Relaxed structures: Sc5In2AlN8

In Sc5In2AlN8, one N atom in 16 (next to 1 Al, 1 In and 4 Sc) was replaced by C or O. All runs used one cell of 32 atoms, in which the atoms and the lattice relaxed.

C substituting for N (next to 1 Al, 1 In and 4 Sc) in Sc5In2AlN8 (C222), 1 in 16, relaxed in r2SCAN:
32
Lattice="-6.3851 -0.0022 -0.0119 -3.1821 -4.4825 6.3921 -3.1791 4.4766 6.3894" pbc="T T T"
Al -6.374 -0.01 -0.002
N -1.567 -0.066 1.537
N -4.822 0.06 1.534
Sc -6.394 0.006 3.165
Sc -3.193 0.007 3.199
Sc -4.779 -2.251 4.814
In -7.979 -2.237 4.79
C -4.823 -0.045 4.844
N -7.962 0.062 4.827
Sc -7.97 2.239 4.803
In -4.775 2.226 4.79
N -9.565 -2.379 6.381
N -6.384 -2.17 6.391
Sc -9.552 0.022 6.394
Al -6.373 0.001 6.363
N -6.385 2.138 6.394
N -9.551 2.357 6.388
Sc -6.376 4.469 6.388
Sc -7.965 -2.246 7.946
N -7.92 -0.068 7.934
In -4.773 -2.238 7.964
N -4.779 0.064 7.982
In -7.964 2.241 7.993
Sc -4.779 2.236 7.975
N -9.573 -2.227 9.569
N -6.353 -2.245 9.571
Sc -9.566 -0.009 9.574
Sc -6.357 -0.011 9.575
N -9.565 2.216 9.576
N -6.364 2.235 9.581
N -11.178 -0.068 11.218
N -7.928 0.033 11.222

C substituting for N (next to 1 Al, 1 In and 4 Sc) in Sc5In2AlN8 (C222), 1 in 16, relaxed in PBEsol:
32
Lattice="-6.3527 -0.0024 -0.0109 -3.1671 -4.4636 6.3624 -3.1638 4.4569 6.3594" pbc="T T T"
N -1.561 -0.073 1.533
N -4.792 0.069 1.535
Sc -6.363 0.006 3.15
Sc -3.179 0.007 3.181
In -7.939 -2.225 4.767
Sc -4.757 -2.242 4.789
C -4.795 -0.055 4.816
N -7.926 0.071 4.799
Sc -7.93 2.228 4.78
In -4.752 2.208 4.767
Al -6.338 -0.003 6.343
N -9.517 -2.364 6.352
N -6.354 -2.165 6.362
Sc -9.504 0.019 6.365
N -6.354 2.133 6.365
N -9.504 2.342 6.359
Al -9.509 4.446 6.354
Sc -6.344 4.449 6.358
Sc -7.925 -2.237 7.914
In -4.75 -2.228 7.929
N -7.886 -0.075 7.903
N -4.756 0.072 7.943
Sc -4.757 2.225 7.941
In -7.926 2.232 7.957
N -9.526 -2.219 9.524
N -6.322 -2.233 9.525
Sc -9.516 -0.01 9.532
Sc -6.327 -0.012 9.535
N -9.519 2.209 9.532
N -6.332 2.222 9.535
N -11.12 -0.076 11.162
N -7.892 0.041 11.165

C substituting for N (next to 1 Al, 1 In and 4 Sc) in Sc5In2AlN8 (C222), 1 in 16, relaxed in r2SCAN+rVV10:
32
Lattice="-6.3708 -0.002 -0.0121 -3.1747 -4.4733 6.3783 -3.1718 4.468 6.376" pbc="T T T"
Al -6.361 -0.009 -0.001
N -1.561 -0.065 1.531
N -4.81 0.061 1.53
Sc -6.381 0.006 3.16
Sc -3.188 0.006 3.191
In -7.96 -2.232 4.779
Sc -4.77 -2.246 4.803
C -4.812 -0.046 4.833
N -7.943 0.063 4.814
Sc -7.953 2.234 4.794
In -4.765 2.222 4.781
N -9.544 -2.37 6.367
N -6.369 -2.165 6.377
Sc -9.531 0.017 6.38
Al -6.36 0 6.353
N -6.371 2.135 6.38
N -9.53 2.352 6.374
Sc -6.363 4.461 6.375
Sc -7.946 -2.241 7.931
In -4.763 -2.233 7.948
N -7.9 -0.067 7.917
N -4.767 0.065 7.964
In -7.947 2.237 7.975
Sc -4.767 2.232 7.958
N -9.55 -2.222 9.548
N -6.339 -2.24 9.55
Sc -9.544 -0.008 9.554
Sc -6.342 -0.01 9.557
N -9.543 2.213 9.555
N -6.349 2.231 9.559
N -11.152 -0.067 11.193
N -7.909 0.034 11.196

O substituting for N (next to 1 Al, 1 In and 4 Sc) in Sc5In2AlN8 (C222), 1 in 16, relaxed in r2SCAN:
32
Lattice="-6.3684 0.0034 0.0281 -3.2099 -4.4739 6.3861 -3.2146 4.4839 6.3908" pbc="T T T"
N -4.822 0.056 1.544
N -1.554 -0.052 1.556
N -3.196 -2.223 3.197
Sc -6.387 -0.002 3.19
Sc -3.15 -0.001 3.157
N -6.366 2.24 3.228
N -3.209 2.216 3.215
O -4.707 -0.074 4.734
Sc -4.788 -2.252 4.816
In -7.973 -2.229 4.824
Sc -7.983 2.231 4.835
In -4.803 2.302 4.817
N -7.916 0.053 4.887
Al -9.573 -4.455 6.414
N -3.216 -2.327 6.385
N -6.388 -2.062 6.397
Sc -9.579 -0.002 6.425
N -6.394 2.098 6.398
N -3.226 2.327 6.377
Al -6.556 0.012 6.554
N -4.873 0.053 7.911
Sc -8.003 -2.245 7.998
In -4.814 -2.225 7.978
N -7.986 -0.041 7.952
Sc -4.813 2.23 7.96
In -8.007 2.266 8.002
Sc -9.603 0.016 9.609
Sc -6.403 0.01 9.613
N -9.585 2.244 9.608
N -11.224 -0.043 11.257
N -7.971 0.084 11.257
Sc -9.618 0.01 12.784

O substituting for N (next to 1 Al, 1 In and 4 Sc) in Sc5In2AlN8 (C222), 1 in 16, relaxed in PBEsol:
32
Lattice="-6.3385 0.0036 0.0236 -3.1903 -4.4539 6.3526 -3.1954 4.4641 6.3573" pbc="T T T"
N -4.793 0.064 1.54
N -1.548 -0.061 1.551
Sc -3.136 -0.002 3.141
N -3.179 -2.214 3.18
Sc -6.356 -0.002 3.172
N -6.335 2.228 3.208
N -3.194 2.207 3.198
O -4.696 -0.082 4.722
In -7.933 -2.222 4.793
Sc -4.763 -2.243 4.787
N -7.881 0.06 4.849
Sc -7.944 2.223 4.803
In -4.779 2.299 4.789
N -3.206 2.315 6.344
Al -9.522 -4.436 6.377
N -3.196 -2.313 6.352
N -6.352 -2.059 6.36
Sc -9.526 -0.002 6.388
N -6.359 2.096 6.361
Al -6.503 0.013 6.501
In -4.785 -2.217 7.939
N -7.945 -0.05 7.913
N -4.839 0.061 7.876
Sc -4.783 2.221 7.921
Sc -7.959 -2.233 7.954
In -7.963 2.254 7.957
Sc -9.552 0.015 9.554
Sc -6.368 0.011 9.557
N -9.534 2.236 9.554
N -11.163 -0.052 11.19
N -7.932 0.093 11.189
Sc -9.564 0.011 12.715

O substituting for N (next to 1 Al, 1 In and 4 Sc) in Sc5In2AlN8 (C222), 1 in 16, relaxed in r2SCAN+rVV10:
32
Lattice="-6.3535 0.0032 0.0259 -3.2004 -4.4656 6.3702 -3.2049 4.4752 6.3747" pbc="T T T"
N -4.809 0.056 1.541
N -1.55 -0.052 1.552
Sc -3.142 -0.001 3.149
N -3.188 -2.218 3.189
Sc -6.371 -0.002 3.182
N -6.351 2.235 3.218
N -3.201 2.212 3.206
O -4.702 -0.072 4.728
In -7.953 -2.226 4.81
Sc -4.776 -2.248 4.803
Sc -7.963 2.228 4.821
In -4.79 2.297 4.804
N -7.896 0.052 4.872
Al -9.549 -4.448 6.395
N -3.206 -2.322 6.369
N -6.37 -2.061 6.38
Sc -9.554 -0.002 6.407
N -6.376 2.095 6.38
N -3.216 2.323 6.361
Al -6.532 0.011 6.531
N -7.964 -0.042 7.932
N -4.859 0.053 7.891
Sc -4.798 2.226 7.941
Sc -7.981 -2.24 7.976
In -4.8 -2.222 7.959
In -7.985 2.26 7.98
Sc -9.578 0.015 9.583
Sc -6.386 0.01 9.587
N -9.559 2.24 9.582
N -11.196 -0.044 11.227
N -7.95 0.084 11.227
Sc -9.59 0.01 12.751
